B5PAs2Sb2 (Imm2)

The starting structure is that of BAs (F-43m), with 2/5 of the As replaced by Sb and 1/5 of the As replaced by P in one ordered arrangement.

Structure relaxed by r2SCAN in the program VASP. Also run on that structure: the hybrid HSE03 (VASP). Relaxed separately: PBEsol (VASP).

Computing times, on virtual CPUs of a shared Intel Xeon server
Method | k-points | One run
r2SCAN (VASP) | 9×9×9 | 4.9 min on 2 CPUs
PBEsol (VASP) | 9×9×9 | 4.5 min on 1 CPU
MS2 (VASP) | 9×9×9 | 2.7 min on 4 CPUs
mBEEF (VASP) | 9×9×9 | 4.1 min on 2 CPUs
HSE03 (VASP) | 5×5×5 | 12 min on 16 CPUs
One run is the wall time to compute the 10-atom cell from scratch, at fixed geometry with those k-points, plus any analysis of its bands, orbitals and charges, which differs between methods.

Spin-orbit coupling is left out of the properties listed below, though the crystal holds Sb. The formation energy's elemental references include orthorhombic P. HSE03 is the screened hybrid HSE with about the range that was first printed for it, which is shorter than HSE06's.

The crystal is orthorhombic (Imm2). Its primitive cell in fractional coordinates:
a, b, c = 3.475, 3.478, 12.619 Å; α, β, γ = 97.92°, 82.09°, 90°
B 0.8522 0.6478 0.2956
B 0.2399 0.2601 0.5202
B 0.6533 0.8467 0.6934
B 0.0581 0.4419 0.8837
B 0.4464 0.0536 0.1073
P 0.1971 0.8029 0.6058
As 0.3993 0.6007 0.2014
As 0.6051 0.3949 0.7898
Sb 0.0022 0.9978 0.9955
Sb 0.7964 0.2036 0.4072

At 0 K, the machine-learned potential PET-OMAD-S finds no imaginary vibration in a supercell of 40 atoms. In r2SCAN it is unstable against its elements.

Property | r2SCAN | HSE03 | PBEsol
Band gap (eV) | 0.50 | 0.84 | 0.27
Formation energy (eV/atom) | 0.084 | n/a | 0.138
Volume per atom (Å³) | 14.96 | n/a | 14.81
Harmonic-mean electron mass (m_e) | 0.376 | n/a | n/a
Harmonic-mean hole mass (m_e) | 0.22 | n/a | n/a

In r2SCAN the valence edge is mainly B p and Sb p; the conduction edge is mainly P p and B s. Local-orbital BLYP in the program SIESTA disagrees on the volume per atom, giving 16.19 Å³.